Relaxed structures: GeO2

One point defect at a time was put into GeO2: Ge vacancy; O interstitial; H interstitial. The perfect cell has 27 atoms. Its lattice was held, and the atoms relaxed.

A neutral Ge vacancy in GeO2 (P3221), 27-atom cell, spin-polarized, relaxed in PBEsol (GPAW):
26
Lattice="2.4902 -4.3131 -5.7168 -4.9803 0 -5.7168 2.4902 4.3131 -5.7168" pbc="T T T"
Ge 2.244 -0.008 -13.339
O 1.302 1.376 -12.781
O -1.61 -0.361 -12.169
O 3.26 -0.367 -11.927
Ge -1.11 -1.961 -11.583
O 0.578 -1.722 -11.04
O -1.91 2.528 -10.952
O -1.791 -2.506 -10.032
O 0.503 1.55 -9.939
Ge 1.364 -2.344 -9.573
Ge -1.176 1.851 -9.473
O -1.799 0.262 -9.013
O 3.431 0.968 -8.983
O 1.251 -1.16 -8.265
O -1.339 2.999 -8.122
Ge 2.31 0.178 -7.779
Ge -2.821 -0.206 -7.636
O -3.824 1.209 -7.203
O 1.1 1.264 -7.082
O -1.832 -0.487 -6.167
Ge 1.382 2.361 -5.729
Ge -1.103 -1.996 -5.555
O 0.538 -1.826 -4.786
O 0.577 1.75 -4.275
O -1.749 0.402 -3.324
O 0.857 -1.382 -2.415

A neutral O interstitial in GeO2 (P3221), 27-atom cell, relaxed in PBEsol (GPAW):
28
Lattice="2.4902 -4.3131 -5.7168 -4.9803 0 -5.7168 2.4902 4.3131 -5.7168" pbc="T T T"
Ge 2.143 0.015 -13.318
O 1.09 1.353 -12.807
O -1.768 -0.403 -11.969
O 3.064 -0.385 -11.865
Ge -1.156 -1.982 -11.478
O 0.539 -1.769 -11.035
O -1.969 2.833 -11.031
O -1.859 -2.623 -9.975
O 0.506 1.592 -9.936
Ge 1.315 -2.392 -9.563
Ge -1.181 2.057 -9.644
O -2.081 0.549 -9.464
O 3.278 0.301 -9.029
O -3.841 -1.314 -8.191
O 1.098 -1.279 -8.199
O -1.4 3.018 -8.168
Ge -2.894 0.154 -7.952
Ge 2.202 -0.016 -7.652
O 1.229 1.376 -7.167
O -3.992 1.272 -7.144
O -1.353 -0.013 -7.046
O -1.762 -0.389 -5.696
Ge 1.339 2.392 -5.725
Ge -1.091 -2.056 -5.598
O 0.635 -1.875 -5.289
O 0.515 1.673 -4.317
Ge 1.424 -2.448 -3.807
O -1.744 0.363 -3.229

A neutral H interstitial in GeO2 (P3221), 27-atom cell, relaxed in PBEsol (GPAW):
28
Lattice="2.4902 -4.3131 -5.7168 -4.9803 0 -5.7168 2.4902 4.3131 -5.7168" pbc="T T T"
Ge 2.146 0.039 -13.283
O 1.084 1.391 -12.825
O -1.933 -0.384 -11.886
O 3.155 -0.299 -11.85
Ge -1.208 -1.947 -11.464
O 0.489 -1.69 -11.007
O -1.984 2.543 -10.956
O -1.936 -2.644 -9.987
O 0.562 1.661 -9.923
Ge 1.248 -2.338 -9.531
Ge -1.125 2.009 -9.496
O 3.186 0.309 -8.992
O -1.534 0.278 -8.803
H -0.655 -0.21 -8.592
O 0.864 -1.109 -8.25
O -3.907 -1.353 -8.134
O -1.426 3.033 -8.082
Ge 2.093 0.05 -7.609
Ge -2.861 -0.099 -7.476
O -3.878 1.319 -7.182
O 1.034 1.379 -7.098
O -1.847 -0.365 -6.044
Ge 1.265 2.411 -5.663
Ge -1.14 -1.95 -5.642
O 0.57 -1.726 -5.247
O 0.476 1.743 -4.214
Ge 1.342 -2.441 -3.807
O -1.795 0.39 -3.25
